Relaxed structures: HfO2

In HfO2, a fraction x of the Hf atoms was replaced by W. Every composition used one cell of 12 atoms with 4 of these sites, and the atoms and the lattice relaxed.

WO2 (P21/c), relaxed in PBE:
{"group": "P2_1/c", "cell": {"a": 4.846, "b": 4.56, "c": 5.743, "beta": 105.54}, "sites": [["O", "4e", 0.0573, 0.2116, 0.8849], ["O", "4e", 0.4157, 0.7498, 0.4773], ["W", "4e", 0.3029, 0.0642, 0.2035]]}
